Orthorhombic Ti2V2Si3Ge from first principles

Ti2V2Si3Ge was built from TiVGe2 (Pmm2; itself made from TiSi by substitution) by replacing 75% of the Ge by Si in an ordered pattern.

How was it computed?
VASP relaxed the cell in PBEsol, with PBE PAW potentials (Si, Ti_sv, V_sv, Ge_d), a 500 eV cutoff, Gaussian smearing of 0.1 eV. A copy was also relaxed with the machine-learned potential PET-OMat-S.

Computing times, on virtual CPUs of a shared server
Method | k-points | One run
PBEsol (VASP) | 8×8×8 | 3.5 min on 2 CPUs
TPSS (VASP) | 8×8×8 | 3.6 min on 8 CPUs
PET-OMat-S | n/a | under 1 s on 1 CPU
One run is the wall time to compute the 8-atom cell from scratch, at fixed geometry with those k-points, plus any analysis of its bands, orbitals and charges, which differs between methods.

The density of states is a broadened average over interpolated bands, and can be 20% or more from the value at the Fermi level itself.

Where are the atoms?
data_Ti2V2Si3Ge
_symmetry_space_group_name_H-M 'Fmm2'
_symmetry_Int_Tables_number 42
_cell_length_a 5.645
_cell_length_b 8.098
_cell_length_c 9.772
_cell_angle_alpha 90
_cell_angle_beta 90
_cell_angle_gamma 90
loop_
_atom_site_label
_atom_site_fract_x
_atom_site_fract_y
_atom_site_fract_z
Ti1 0.25 0.25 0.018
V1 0 0.2522 0.2649
Si1 0.2471 0 0.1874
Si2 0 0 0.9278
Ge1 0 0 0.4287

What does the calculation predict?
Property | PBEsol | PET-OMat-S
Formation energy (eV/atom) | −0.455 | −0.376
Volume per atom (Å³) | 13.96 | 14.42
Bulk modulus (GPa) | n/a | 142
Density of states within 0.4 eV of E_F (states/eV per atom) | 0.65 | n/a

It has no band gap in PBEsol, and the states at the Fermi level are mainly V d and Ti d.

What is known of its stability?
At 0 K, PET-OMat-S finds no imaginary vibration in a supercell of 64 atoms. Its PBEsol energy of mixing from TiVGe2 and TiVSi2 in the Pmm2 structure is +7 meV/atom.